Relaxed structures from a DFT study of interstitial P in MgF2 (P42/mnm)

They can include metastable forms and reference structures, such as a clean host or a free molecule. Learned potentials proposed many of the starting structures, and made any amorphous part.

A periodic cell (F128Mg64P, atomic moments summing to 0.5 μB), relaxed in r2SCAN:
193
Lattice="-9.2388 -9.2388 0 9.2388 -9.2388 0 0 -9.2388 12.1788" pbc="T T T"
F 1.418 -17.032 0.024
F -1.391 -15.231 0.012
Mg 0.012 -13.844 0.001
F -3.229 -12.421 -0.001
F 1.405 -12.447 0.004
F -5.957 -10.669 0.016
F 3.204 -10.641 0.036
Mg -4.6 -9.239 0.002
Mg 4.613 -9.25 0.012
F -3.209 -7.835 0.01
F -1.385 -6.037 0.017
Mg 0.022 -4.638 0.008
F 3.239 -15.259 0.065
Mg 4.591 -13.897 0.06
F 5.977 -12.547 0.172
F -0.912 -17.572 1.511
Mg -2.308 -16.166 1.502
F -3.706 -14.765 1.5
F 0.925 -14.756 1.529
F -5.547 -12.951 1.512
F -0.9 -12.937 1.519
Mg 2.304 -11.554 1.538
Mg -6.935 -11.539 1.509
Mg -2.295 -11.537 1.501
F 5.541 -10.152 1.532
F -8.329 -10.137 1.506
F -3.684 -10.133 1.524
F 0.918 -10.144 1.523
F -5.527 -8.334 1.524
F -0.901 -8.33 1.519
F 3.724 -8.325 1.52
Mg -2.303 -6.94 1.541
Mg 2.327 -6.927 1.501
F 0.928 -5.527 1.522
F -0.903 -3.718 1.524
Mg 2.305 -16.177 1.558
F 3.685 -12.969 1.562
Mg 6.954 -11.537 1.572
F -3.717 -5.564 1.563
Mg 0.003 -18.472 3.036
F -3.208 -17.084 3.019
F -1.389 -15.262 3.03
Mg -4.612 -13.855 3.015
Mg 0.005 -13.858 3.037
F -7.856 -12.45 3.018
F -3.209 -12.455 3.01
F -6.022 -10.636 3.031
F -1.378 -10.632 3.019
Mg -4.616 -9.243 3.035
Mg 0.012 -9.233 3.042
Mg 4.629 -9.24 3.043
F 1.404 -7.839 3.015
F 3.229 -6.021 3.014
Mg 0 -4.624 3.045
F 1.4 -17.08 3.064
F 3.228 -15.267 3.061
Mg 4.626 -13.865 3.068
F 6.025 -12.459 3.073
F 1.392 -12.449 3.058
F 3.226 -10.638 3.051
F 7.856 -10.635 3.061
F -3.21 -7.849 3.062
F -1.391 -6.028 3.057
Mg -2.304 -16.178 4.543
F -3.723 -14.807 4.515
F -5.56 -12.967 4.519
Mg -6.95 -11.557 4.54
Mg -2.277 -11.53 4.514
F -3.7 -10.155 4.543
Mg 2.312 -6.933 4.517
F 0.902 -19.388 4.551
F -0.905 -17.569 4.562
F 3.728 -17.56 4.559
Mg 2.326 -16.168 4.578
F 0.932 -14.764 4.559
F 5.529 -14.779 4.583
F 3.695 -12.959 4.571
F -0.891 -12.947 4.558
F 8.338 -12.939 4.563
Mg 2.312 -11.544 4.572
Mg 6.943 -11.54 4.581
F 0.914 -10.144 4.57
F 5.559 -10.13 4.558
F -0.908 -8.339 4.568
F 3.722 -8.329 4.554
Mg -2.31 -6.94 4.588
F 0.925 -5.516 4.554
F -3.254 -12.563 5.889
F 3.173 -19.865 6.03
F -6 -15.257 6.021
Mg -4.65 -13.897 6.018
F 1.436 -7.798 6.042
F -1.383 -19.873 6.095
Mg -4.599 -18.474 6.079
Mg 0.014 -18.477 6.084
F -3.211 -17.068 6.076
F 1.413 -17.075 6.091
F -1.381 -15.277 6.061
F 3.239 -15.262 6.097
F 7.835 -15.231 6.074
Mg -9.233 -13.85 6.083
Mg 0.023 -13.877 6.073
Mg 4.62 -13.837 6.088
F -7.837 -12.454 6.08
F 1.385 -12.433 6.112
F 6.011 -12.427 6.086
F -1.432 -10.673 6.109
F 3.29 -10.673 6.062
Mg -4.633 -9.264 6.063
Mg 0.014 -9.223 6.095
F -3.182 -7.887 6.142
Mg -6.86 -16.099 7.54
Mg -2.552 -11.846 7.48
F -3.898 -10.389 7.492
F 1.163 -9.971 7.535
F -0.9 -22.179 7.61
Mg -2.299 -20.78 7.612
Mg 2.336 -20.77 7.594
F -3.687 -19.367 7.611
F 0.926 -19.379 7.608
F -0.902 -17.566 7.606
F 3.727 -17.602 7.6
F -5.5 -17.543 7.593
Mg -2.297 -16.165 7.596
Mg 2.344 -16.18 7.615
Mg 6.945 -16.126 7.629
F -3.701 -14.754 7.567
F 0.943 -14.762 7.61
F -8.284 -14.73 7.593
F 5.579 -14.687 7.567
F -0.982 -13.066 7.577
F -5.516 -12.961 7.561
F 3.698 -12.957 7.628
Mg 2.353 -11.53 7.601
F -0.707 -8.135 7.586
F -2.352 -9.356 8.997
Mg 0.038 -23.069 9.13
F -3.219 -21.675 9.129
F 1.437 -21.685 9.127
F -1.383 -19.873 9.132
F 3.233 -19.876 9.136
Mg -4.595 -18.454 9.13
Mg 0.014 -18.474 9.129
Mg 4.689 -18.488 9.125
F 1.411 -17.073 9.128
F -3.219 -17.046 9.128
F -7.634 -16.856 9.136
F -1.392 -15.278 9.134
F 3.24 -15.259 9.131
F -5.969 -15.233 9.125
F 7.876 -15.222 9.136
Mg -4.665 -13.903 9.133
Mg 0.008 -13.891 9.13
Mg 4.654 -13.876 9.132
F -3.33 -12.587 9.149
F 1.321 -12.375 9.127
P -1.236 -10.569 9.107
F 3.263 -10.635 9.132
Mg 0.412 -8.962 9.127
F 5.754 -16.707 9.156
Mg -2.301 -20.781 10.649
F -3.687 -19.366 10.648
Mg 2.34 -16.18 10.645
Mg 6.938 -16.108 10.65
F 0.94 -14.762 10.65
F 3.691 -12.955 10.633
F 0.96 -23.962 10.668
F -0.897 -22.177 10.652
F 3.711 -22.209 10.699
Mg 2.33 -20.774 10.663
F 5.416 -19.546 10.738
F 0.925 -19.38 10.653
F -0.903 -17.568 10.653
F 3.714 -17.606 10.659
F -5.5 -17.543 10.668
F 8.472 -17.413 10.659
Mg -2.301 -16.172 10.665
Mg -6.852 -16.092 10.719
F -3.714 -14.772 10.695
F 5.582 -14.668 10.701
F -0.968 -13.049 10.681
Mg 2.346 -11.529 10.657
F 1.143 -9.977 10.719
Mg -2.519 -11.807 10.785
F 6.046 -17.1 12.137
Mg -4.623 -23.065 12.175
F -1.382 -19.872 12.166
Mg -9.238 -18.462 12.16
Mg 0.014 -18.476 12.175
F 1.409 -17.071 12.167
F 3.24 -15.258 12.162
F 1.383 -12.432 12.15
F -1.424 -10.681 12.165

A periodic cell (F128Mg64P, charge +2, atomic moments summing to 0.6 μB), relaxed in r2SCAN:
193
Lattice="-9.2388 -9.2388 0 9.2388 -9.2388 0 0 -9.2388 12.1788" pbc="T T T"
F -1.37 -15.298 -0.001
F 1.388 -12.512 0.016
F 1.346 -7.842 0.006
F 3.2 -6.032 0.014
F 1.339 -3.191 0.009
F -1.415 -1.452 0.003
F -3.448 -7.699 0.159
F -1.001 -17.633 1.52
P 1.515 -16.585 1.517
Mg -2.375 -16.174 1.52
F 0.824 -15.049 1.521
F -3.707 -14.75 1.519
F -0.854 -13.051 1.52
F -5.552 -12.964 1.519
F 3.69 -12.971 1.519
Mg -6.952 -11.578 1.518
Mg -2.259 -11.634 1.518
Mg 2.288 -11.543 1.519
Mg 6.905 -11.547 1.519
F -3.604 -10.212 1.516
F 0.893 -10.168 1.519
F -8.311 -10.061 1.518
F 5.513 -10.148 1.519
F -5.488 -8.68 1.515
F -0.961 -8.396 1.518
F 3.668 -8.356 1.519
Mg -5.031 -6.874 1.524
Mg -2.145 -6.899 1.517
Mg 2.282 -6.941 1.519
F -3.72 -5.467 1.518
F 0.861 -5.541 1.519
F -0.972 -3.75 1.519
F -3.458 -7.697 2.864
F -3.255 -17.072 3.042
F -1.37 -15.298 3.043
Mg -4.642 -13.866 3.04
F -3.211 -12.474 3.049
F 1.388 -12.51 3.024
F -7.899 -12.429 3.028
F 6.006 -12.408 3.05
F -1.367 -10.713 3.043
F 3.207 -10.682 3.049
F 7.825 -10.694 3.037
Mg -0.008 -9.267 3.046
Mg 4.589 -9.245 3.043
F 1.351 -7.839 3.032
F 3.204 -6.03 3.024
Mg -0.015 -4.611 3.046
Mg -0.116 -18.547 3.093
F 3.408 -15.274 3.098
Mg 4.608 -13.68 3.137
F -6.015 -10.724 3.055
Mg -4.567 -9.445 3.082
F -1.421 -6.033 3.068
Mg -0.069 -13.824 3.152
F 1.18 -16.902 3.318
F 3.699 -17.602 4.501
F -3.706 -14.756 4.548
F -1.011 -8.354 4.515
Mg 2.293 -6.928 4.541
F 0.9 -5.516 4.548
F 0.907 -19.364 4.553
F -0.991 -17.621 4.588
Mg -2.347 -16.181 4.577
F 0.978 -14.697 4.586
F 5.534 -14.701 4.575
F -5.556 -12.959 4.55
F -0.937 -12.963 4.629
F 8.295 -12.957 4.557
F 3.659 -12.933 4.635
Mg -6.964 -11.574 4.576
Mg -2.305 -11.566 4.591
Mg 2.268 -11.533 4.591
Mg 6.923 -11.534 4.596
F -3.655 -10.135 4.607
F 0.883 -10.145 4.563
F 5.521 -10.143 4.558
F 3.674 -8.345 4.552
Mg -2.349 -6.895 4.591
Mg 2.397 -16.1 4.673
F 1.357 -7.825 6.048
F 1.364 -21.684 6.086
F -1.388 -19.881 6.095
Mg -0.005 -18.461 6.11
Mg 4.594 -18.475 6.11
F -3.259 -17.064 6.095
F 1.401 -17.047 6.101
F 5.963 -17.045 6.07
F -6.019 -15.264 6.053
F -1.381 -15.283 6.07
Mg -4.631 -13.854 6.066
Mg -0.002 -13.864 6.14
Mg 9.222 -13.859 6.073
Mg 4.624 -13.827 6.15
F -3.241 -12.443 6.089
F 1.365 -12.439 6.107
F 5.998 -12.434 6.092
F -6.033 -10.634 6.063
F -1.396 -10.64 6.091
F 3.202 -10.634 6.091
Mg -0.03 -9.223 6.077
Mg 4.599 -9.239 6.078
F -1.41 -6.029 6.087
F 3.265 -15.253 6.164
F -0.94 -22.201 7.589
Mg -2.321 -20.78 7.612
Mg 2.294 -20.771 7.599
F -3.717 -19.374 7.604
F 0.906 -19.362 7.617
F -5.561 -17.574 7.599
F -0.942 -17.567 7.622
F 3.675 -17.577 7.616
Mg -6.941 -16.168 7.551
Mg -2.327 -16.163 7.6
Mg 6.912 -16.163 7.618
F -8.326 -14.767 7.581
F 0.911 -14.767 7.636
F 5.538 -14.75 7.637
F -3.693 -14.742 7.579
F -0.938 -12.958 7.626
F -5.547 -12.933 7.575
F 3.683 -12.939 7.643
Mg -2.314 -11.533 7.605
Mg 2.292 -11.532 7.618
F -3.714 -10.131 7.612
F 0.912 -10.115 7.6
F -0.934 -8.32 7.596
Mg 2.29 -16.176 7.665
Mg -0.003 -23.104 9.076
F -3.248 -21.692 9.127
F 1.366 -21.681 9.108
F -1.402 -19.888 9.125
F 3.201 -19.873 9.126
Mg -4.646 -18.476 9.104
Mg -0.037 -18.47 9.14
Mg 4.597 -18.477 9.139
F 5.982 -17.067 9.123
F -7.83 -17.041 9.116
F -3.28 -17.045 9.145
F -1.41 -15.271 9.132
F 7.855 -15.282 9.147
F -5.967 -15.246 9.051
Mg -0.02 -13.859 9.143
Mg -4.606 -13.821 9.067
F -3.234 -12.427 9.123
F 1.36 -12.443 9.131
F -1.383 -10.634 9.124
Mg 0.003 -9.215 9.108
F 1.351 -17.071 9.169
F 3.213 -15.272 9.163
Mg 4.6 -13.862 9.151
F 3.205 -10.635 9.153
Mg -6.834 -16.092 10.543
F 0.98 -23.933 10.63
F -0.939 -22.204 10.587
F 3.662 -22.171 10.582
Mg -2.311 -20.812 10.624
Mg 2.267 -20.775 10.626
F -3.659 -19.379 10.606
F 8.254 -17.615 10.632
Mg 6.891 -16.182 10.642
Mg -2.354 -16.14 10.628
F -3.701 -14.697 10.64
Mg 2.273 -11.575 10.64
Mg -2.313 -11.53 10.62
F 0.878 -19.39 10.654
F 5.523 -19.38 10.659
F -5.54 -17.602 10.713
F -1.017 -17.601 10.702
F 3.672 -17.584 10.665
Mg 2.287 -16.171 10.675
F 0.898 -14.756 10.666
F 5.527 -14.763 10.67
F -0.943 -12.955 10.659
F 3.677 -12.965 10.665
F 0.911 -10.118 10.667
F 1.184 -26.128 11.906
Mg -0.07 -23.061 12.064
Mg 4.611 -22.92 12.08
Mg -4.567 -18.682 12.13
Mg 9.122 -18.547 12.127
F -5.826 -15.276 12.122
F -1.419 -15.273 12.147
F -3.213 -21.718 12.167
F 6.007 -21.645 12.166
F -6.014 -19.965 12.161
F -1.369 -19.957 12.171
F 3.207 -19.923 12.168
Mg -0.012 -18.51 12.171
Mg 4.588 -18.485 12.174
F 5.987 -17.075 12.176
Mg -0.015 -13.851 12.169
Mg 4.593 -13.869 12.177

A periodic cell (F128Mg64P, charge +4, atomic moments summing to 0.9 μB), relaxed in r2SCAN:
193
Lattice="-9.2388 -9.2388 0 9.2388 -9.2388 0 0 -9.2388 12.1788" pbc="T T T"
P 0.001 -16.169 0.002
F 1.687 -12.594 0.002
F -3.228 -12.475 0
Mg -0.046 -11.96 0.004
F -1.473 -10.659 0.001
F -6.009 -10.622 0
F 3.208 -10.588 0
Mg -4.549 -9.274 0
Mg 4.581 -9.193 -0.001
Mg -0.028 -9.093 0
F -7.761 -7.908 -0.001
F 1.416 -7.83 0
F 6.023 -7.805 0.002
F -1.415 -6.028 0
F 3.153 -5.96 0.002
Mg 0.029 -4.764 0
Mg -4.58 -4.663 0
Mg 4.55 -4.583 0.001
F -3.207 -3.268 -0.001
F -0.774 -17.199 1.295
F 0.772 -15.134 1.284
F 0.756 -10.424 1.335
F -0.759 -3.431 1.329
F -3.791 -14.735 1.512
F 3.829 -12.952 1.539
F -0.879 -12.824 1.507
Mg 2.475 -11.578 1.547
Mg 6.766 -11.516 1.547
F -8.366 -10.275 1.502
F -3.752 -10.183 1.549
F 5.41 -10.141 1.538
F -5.443 -8.358 1.51
F -0.885 -8.338 1.547
F 3.74 -8.257 1.526
Mg -2.312 -6.948 1.541
Mg 2.309 -6.91 1.542
F -3.742 -5.601 1.524
F 0.88 -5.522 1.548
Mg 2.555 -16.19 1.615
Mg -2.554 -16.144 1.621
F -5.487 -12.914 1.55
Mg -2.464 -11.586 1.609
Mg -6.78 -11.513 1.606
F 1.461 -17.117 2.97
F -1.459 -15.216 2.974
F -7.789 -12.454 3.034
F 1.437 -12.536 2.957
F -1.452 -10.649 3.037
F 7.8 -10.552 2.956
F 1.411 -7.918 2.999
F -1.416 -5.939 2.999
Mg 0.081 -18.533 3.052
F -3.208 -17.131 3.091
F 3.206 -15.202 3.086
Mg -4.662 -13.868 3.103
Mg 4.675 -13.873 3.083
Mg -0.08 -13.797 3.057
F -3.229 -12.515 3.11
F 6.084 -12.499 3.05
F -6.015 -10.583 3.105
F 3.154 -10.592 3.051
Mg -0.028 -9.284 3.068
Mg -4.58 -9.23 3.101
Mg 4.563 -9.221 3.085
F -3.183 -7.853 3.053
F 3.177 -6.004 3.055
Mg 0.024 -4.577 3.071
F -0.852 -17.542 4.492
F 0.857 -14.79 4.493
F 3.735 -12.931 4.544
F 8.366 -12.887 4.548
F 0.871 -10.207 4.549
F 5.503 -10.162 4.546
F 0.904 -19.421 4.573
F 3.72 -17.531 4.567
Mg -2.287 -16.172 4.602
Mg 2.291 -16.162 4.599
F -3.721 -14.807 4.568
F 5.535 -14.796 4.58
F -5.524 -12.936 4.594
F -0.904 -12.914 4.579
Mg -6.918 -11.555 4.615
Mg 2.302 -11.575 4.566
Mg -2.323 -11.543 4.618
Mg 6.936 -11.516 4.564
F -3.718 -10.163 4.592
F -0.887 -8.313 4.557
F 3.701 -8.297 4.581
Mg -2.282 -6.918 4.566
Mg 2.276 -6.94 4.567
F 0.879 -5.547 4.56
F 3.203 -19.862 6.118
F -1.413 -19.839 6.068
Mg -4.622 -18.465 6.08
Mg -0.001 -18.477 6.087
Mg 4.617 -18.47 6.098
F -3.177 -17.103 6.096
F 1.391 -17.091 6.087
F -6.062 -15.231 6.084
F -1.384 -15.243 6.089
F 3.182 -15.232 6.095
F 7.848 -15.244 6.09
Mg -4.617 -13.869 6.099
Mg 0.007 -13.857 6.09
Mg 4.622 -13.865 6.08
F -7.826 -12.495 6.11
F -3.202 -12.479 6.12
F 1.418 -12.494 6.068
F 6.037 -12.474 6.059
F -1.417 -10.601 6.111
F 3.203 -10.617 6.059
Mg -0.006 -9.239 6.088
F -3.181 -7.865 6.084
F 1.385 -7.852 6.091
Mg 0.001 -4.619 6.089
F -0.906 -22.152 7.601
Mg -2.323 -20.779 7.561
Mg 2.303 -20.818 7.613
F -3.715 -19.399 7.584
F 0.874 -19.447 7.629
F -5.517 -17.526 7.613
F -0.879 -17.55 7.619
F 3.704 -17.539 7.598
Mg -6.952 -16.162 7.577
Mg -2.275 -16.156 7.612
Mg 2.282 -16.178 7.612
Mg 6.949 -16.174 7.578
F -3.702 -14.8 7.599
F 0.887 -14.783 7.621
F 5.52 -14.805 7.613
F -5.504 -12.935 7.634
F -0.869 -12.889 7.63
F 3.72 -12.932 7.587
Mg 2.326 -11.553 7.56
Mg -2.302 -11.521 7.613
F -3.735 -10.166 7.634
F 0.907 -10.182 7.598
F -8.389 -14.792 7.687
F -0.856 -8.308 7.686
Mg -0.084 -23.036 9.121
F -3.223 -21.752 9.072
F -1.45 -19.883 9.143
F 3.154 -19.835 9.127
Mg -4.575 -18.467 9.076
Mg -0.024 -18.519 9.107
Mg 4.564 -18.462 9.095
F -3.176 -17.093 9.125
F 6.035 -17.135 9.092
F -6.035 -15.202 9.092
F 3.185 -15.243 9.126
Mg -4.563 -13.875 9.095
Mg 4.581 -13.866 9.077
Mg 0.03 -13.812 9.11
F -3.153 -12.503 9.128
F 1.454 -12.448 9.142
F 3.228 -10.579 9.069
Mg 0.084 -9.302 9.119
F 1.439 -21.784 9.222
F 1.416 -17.157 9.18
F -7.781 -17.117 9.205
F -1.409 -15.179 9.179
F 7.779 -15.219 9.208
F -1.435 -10.559 9.221
F 3.83 -22.192 10.64
Mg -2.459 -20.823 10.572
Mg 2.473 -20.818 10.631
F -3.751 -19.423 10.628
F 5.411 -19.381 10.64
F -0.879 -17.575 10.63
Mg -6.683 -16.195 10.562
Mg -2.308 -16.186 10.637
Mg 2.312 -16.148 10.638
Mg 6.683 -16.145 10.562
F 0.886 -14.759 10.632
F 3.755 -12.913 10.63
Mg -2.474 -11.518 10.631
Mg 2.465 -11.511 10.57
F -0.872 -22.062 10.676
F -5.444 -17.6 10.666
F 3.743 -17.494 10.654
F -3.74 -14.839 10.653
F 5.446 -14.737 10.668
F 0.878 -10.273 10.671
F 0.759 -19.665 10.848
F -0.755 -12.673 10.843
F 0.759 -24.389 10.903
F 8.475 -17.191 10.902
F -1.466 -24.431 12.175
F 7.552 -19.741 12.176
F -3.151 -17.136 12.176
F -6.022 -15.287 12.175
F 1.474 -12.438 12.177
Mg 0.047 -11.136 12.175

A periodic cell (F52Mg26P, charge -3), relaxed in r2SCAN:
79
Lattice="9.2388 0 -3.0447 0 4.6194 -9.1341 4.6194 9.2388 0" pbc="T T T"
P 9.093 7.034 -11.727
F 8.348 10.203 -10.648
Mg 11.533 11.626 -10.586
F 10.055 12.968 -10.628
Mg 6.971 6.793 -10.524
F 7.712 4.972 -10.266
F 10.793 8.77 -10.207
F 2.093 5.446 -9.281
Mg 9.271 9.221 -9.162
Mg 9.198 4.591 -9.14
Mg 4.398 4.751 -9.144
F 3.234 7.813 -9.111
Mg 4.592 9.213 -9.134
F 6.007 10.625 -9.149
F 7.849 12.391 -9.098
F 10.665 5.951 -9.036
F 5.83 6.129 -8.996
F 10.495 10.863 -9.029
F 12.608 12.224 -8.976
F 7.782 7.887 -8.943
F 5.519 3.808 -7.627
F 8.28 5.538 -7.606
Mg 2.154 6.941 -7.629
F 10.192 8.337 -7.586
F 5.514 8.391 -7.561
F 8.301 10.146 -7.592
F 12.869 10.067 -7.596
F 3.743 10.214 -7.634
Mg 6.871 11.523 -7.612
F 5.456 12.922 -7.626
F 3.709 5.597 -7.474
Mg 6.859 6.938 -7.54
Mg 11.5 11.572 -7.528
F 10.648 6.108 -6.159
F 3.116 3.244 -6.15
F 7.881 3.264 -6.077
Mg 4.58 4.603 -6.089
Mg 9.272 4.699 -6.149
F 7.811 7.893 -6.085
Mg 9.268 9.25 -6.107
Mg 4.556 9.276 -6.089
F 10.622 10.639 -6.097
F 5.99 10.657 -6.051
F 6.035 5.998 -5.998
F 3.42 7.7 -5.995
F 5.26 3.422 -4.756
F 10.378 3.995 -4.775
F 12.738 9.908 -4.789
F 8.498 5.796 -4.699
F 0.939 3.736 -4.571
Mg 2.386 6.903 -4.582
Mg 11.592 6.884 -4.58
F 10.173 8.322 -4.588
F 5.599 8.409 -4.597
F 8.313 10.127 -4.596
Mg 2.352 2.345 -4.539
F 3.764 5.453 -4.507
Mg 6.943 6.972 -4.538
Mg 7.136 2.401 -4.404
F 7.052 4.197 -3.52
Mg 9.145 4.722 -3.154
Mg 9.248 0.06 -3.106
F 1.359 1.425 -3.05
F 6.032 1.453 -3.051
Mg 4.882 4.485 -3.096
F 3.303 7.73 -3.075
F 12.482 7.803 -3.068
Mg 4.622 9.187 -3.086
Mg 9.312 9.272 -3.082
F 3.269 3.203 -3.033
F 10.622 6.095 -3.027
F 5.901 6.242 -3.024
F 7.857 7.885 -3.025
F 3.849 1.051 -1.697
F 5.51 8.307 -1.553
Mg 2.218 2.331 -1.457
F 3.754 5.477 -1.545
Mg 6.932 6.955 -1.507
F 5.569 3.659 -1.429

A periodic cell (F52Mg26P, charge -3), relaxed in r2SCAN:
79
Lattice="9.2388 0 -3.0447 0 4.6194 -9.1341 4.6194 9.2388 0" pbc="T T T"
F 8.314 5.462 -10.794
Mg 11.609 11.473 -10.758
F 10.229 12.958 -10.752
Mg 6.91 6.88 -10.659
F 10.19 8.326 -10.7
F 8.334 10.15 -10.708
F 5.473 6.378 -9.553
F 12.863 12.012 -9.457
F 7.838 7.96 -9.3
F 10.594 10.798 -9.29
Mg 9.176 4.485 -9.189
F 1.362 6.005 -9.162
F 10.546 6.004 -9.216
F 3.215 7.772 -9.186
Mg 4.694 9.111 -9.199
Mg 9.334 9.297 -9.194
F 7.826 12.454 -9.249
Mg 4.656 13.779 -9.156
Mg 4.827 4.598 -9.092
F 6.03 10.634 -9.123
F 10.649 8.848 -7.824
F 1.038 3.733 -7.689
P 7.271 4.923 -7.742
F 3.676 5.441 -7.66
F 3.642 9.918 -7.74
F 12.904 10.15 -7.663
F 4.979 3.19 -7.567
Mg 2.336 6.867 -7.639
Mg 11.306 6.926 -7.622
F 5.616 8.368 -7.632
F 8.312 10.02 -7.649
Mg 7.076 11.585 -7.615
Mg 11.546 11.646 -7.637
Mg 7.234 7.248 -7.532
F 9.217 7.287 -7.188
Mg 4.7 4.622 -6.159
Mg 9.317 9.11 -6.174
Mg 9.107 4.523 -6.113
F 3.243 7.736 -6.137
Mg 4.605 9.2 -6.105
F 6.045 10.612 -6.136
F 3.146 3.251 -5.995
F 10.688 5.807 -5.99
F 10.632 10.608 -6.021
F 8.108 2.812 -5.869
F 7.558 8.146 -5.811
F 5.575 6.288 -5.741
Mg 2.288 2.264 -4.566
F 0.951 3.69 -4.566
F 5.542 3.722 -4.574
Mg 11.538 6.837 -4.595
F 10.143 8.257 -4.575
F 8.379 10.179 -4.571
Mg 6.891 2.247 -4.53
F 10.168 3.682 -4.529
F 3.512 5.461 -4.545
F 8.261 5.516 -4.511
Mg 6.814 6.952 -4.508
F 12.842 9.983 -4.48
F 5.448 8.434 -4.449
F 5.97 1.38 -3.064
Mg 4.543 4.642 -3.116
Mg 9.219 4.578 -3.072
F 10.608 5.986 -3.082
F 12.521 7.721 -3.121
F 3.133 7.788 -3.052
Mg 9.203 9.213 -3.067
F 1.332 1.403 -3.044
F 3.238 3.15 -3.024
F 7.855 3.159 -3.048
F 5.931 6.058 -3.006
F 7.84 7.782 -3.046
Mg 4.475 9.29 -3.042
F 5.622 3.849 -1.682
F 3.547 0.748 -1.613
F 5.503 8.317 -1.58
Mg 2.302 2.248 -1.54
F 3.709 5.469 -1.509
Mg 6.904 6.915 -1.532

A periodic cell (F52Mg26P, charge +3), relaxed in r2SCAN:
79
Lattice="9.2388 0 -3.0447 0 4.6194 -9.1341 4.6194 9.2388 0" pbc="T T T"
F 10.461 8.481 -10.913
Mg 11.598 11.662 -10.758
F 8.263 5.412 -10.677
Mg 6.88 6.762 -10.688
F 8.168 10.116 -10.651
F 10.155 12.944 -10.663
Mg 4.604 4.6 -9.165
F 1.315 6.037 -9.234
Mg 4.4 9.271 -9.164
Mg 7.244 9.298 -9.154
F 10.754 10.319 -9.151
F 12.452 12.374 -9.15
F 7.852 12.455 -9.17
Mg 9.209 4.605 -9.137
F 5.911 6.01 -9.133
F 10.597 6.156 -9.135
F 7.808 7.538 -9.133
F 3.295 7.703 -9.131
P 10.22 8.774 -9.138
F 5.983 10.742 -9.133
Mg 2.305 6.682 -7.776
F 5.705 8.522 -7.757
F 5.574 3.682 -7.676
F 8.174 10.12 -7.658
F 12.924 10.155 -7.665
F 0.971 3.858 -7.627
F 8.28 5.41 -7.604
F 3.715 5.452 -7.56
Mg 6.901 6.762 -7.591
F 3.664 10.137 -7.595
Mg 6.977 11.765 -7.574
Mg 11.65 11.642 -7.509
F 10.464 8.515 -7.391
F 7.849 7.835 -6.185
F 3.331 3.219 -6.059
Mg 4.731 4.542 -6.08
Mg 9.254 4.605 -6.07
F 5.96 6.047 -6.093
F 2.629 8.194 -6.103
Mg 4.783 9.458 -6.119
F 10.57 10.743 -6.117
F 6.047 10.835 -6.118
F 7.903 3.206 -6.017
F 10.572 6.05 -6.05
Mg 9.148 9.345 -6.045
F 5.476 8.355 -4.693
F 0.986 3.811 -4.587
F 3.758 5.485 -4.616
F 8.269 5.542 -4.614
Mg 6.917 6.968 -4.617
Mg 11.508 6.979 -4.579
F 10.149 8.401 -4.602
F 12.872 10.108 -4.614
Mg 6.938 2.304 -4.538
Mg 2.358 2.401 -4.537
F 5.622 3.749 -4.517
F 10.18 3.765 -4.542
F 8.261 10.169 -4.549
Mg 2.367 6.721 -4.431
F 5.945 1.428 -3.061
F 1.35 1.466 -3.109
Mg 9.142 4.698 -3.111
F 5.995 6.108 -3.057
F 3.294 7.758 -3.07
F 12.528 7.8 -3.109
F 7.854 7.859 -3.128
Mg 4.603 9.26 -3.085
Mg 9.211 9.255 -3.064
Mg 13.82 9.253 -3.108
F 3.31 3.235 -3.004
F 7.879 3.168 -2.965
Mg 4.69 4.652 -3.041
F 10.585 6.097 -3.031
Mg 2.284 2.309 -1.588
F 3.654 5.51 -1.564
Mg 6.918 7.106 -1.62
F 5.537 8.416 -1.571
F 3.648 0.863 -1.533
F 5.753 3.892 -1.339

A periodic cell (F52Mg26P, charge -2, atomic moments summing to 0.5 μB), relaxed in r2SCAN:
79
Lattice="9.2388 0 -3.0447 0 4.6194 -9.1341 4.6194 9.2388 0" pbc="T T T"
F 8.886 6.17 -11.08
Mg 7.072 6.924 -10.715
Mg 11.473 11.501 -10.717
F 10.177 8.373 -10.625
F 8.31 10.082 -10.632
P 6.924 4.61 -9.855
F 1.659 5.838 -9.252
Mg 0.042 4.634 -9.115
F 3.166 7.858 -9.105
F 7.824 7.852 -9.082
Mg 4.693 9.142 -9.075
Mg 9.25 9.229 -9.105
F 6.07 10.641 -9.135
F 10.682 10.599 -9.103
F 7.872 12.478 -9.088
Mg 9.265 4.491 -9.018
Mg 4.59 4.748 -9.027
F 10.607 6.004 -9.04
F 13.131 11.871 -8.703
F 5.381 6.529 -8.641
F 3.69 10.14 -7.652
F 0.945 3.731 -7.588
Mg 2.204 6.857 -7.61
Mg 6.891 6.969 -7.565
F 10.167 8.319 -7.585
F 8.361 10.156 -7.595
Mg 6.942 11.545 -7.586
Mg 11.582 11.549 -7.608
F 5.49 3.674 -7.463
F 3.52 5.403 -7.447
F 8.367 5.574 -7.447
F 5.649 8.576 -7.434
F 12.777 9.905 -7.429
F 7.873 3.239 -6.07
F 10.687 6.012 -6.061
F 3.206 7.824 -6.118
F 7.86 7.855 -6.058
Mg 9.264 9.24 -6.072
F 10.634 10.652 -6.08
F 3.239 3.187 -6.037
Mg 4.597 4.62 -6.029
Mg 9.283 4.632 -6.021
F 6.012 6.012 -6.024
Mg 4.534 9.393 -6.024
F 6.099 10.646 -6.018
Mg 6.96 2.318 -4.604
F 5.532 3.708 -4.564
Mg 2.345 6.931 -4.556
Mg 11.62 6.861 -4.571
Mg 6.908 6.956 -4.573
F 5.479 8.326 -4.598
F 10.2 8.29 -4.613
F 8.384 10.148 -4.557
F 12.991 10.148 -4.587
Mg 2.365 2.302 -4.524
F 10.136 3.621 -4.546
F 3.735 5.519 -4.501
F 8.394 5.606 -4.527
F 1.103 3.809 -4.416
F 6.036 1.416 -3.171
F 7.742 3.394 -3.154
F 10.809 5.791 -3.161
F 12.519 7.797 -3.138
F 7.619 8.008 -3.134
F 1.425 1.38 -3.047
F 3.303 3.193 -3.009
Mg 4.708 4.598 -3.007
Mg 9.263 4.613 -3.032
F 6.074 6.011 -3.03
F 3.298 7.739 -3.011
Mg 4.669 9.169 -3.001
Mg 9.294 9.176 -3.047
F 9.681 7.625 -2.003
F 3.792 0.882 -1.568
Mg 2.391 2.287 -1.529
F 5.609 3.678 -1.512
F 3.804 5.467 -1.506
Mg 7.035 6.972 -1.524
F 5.548 8.282 -1.488
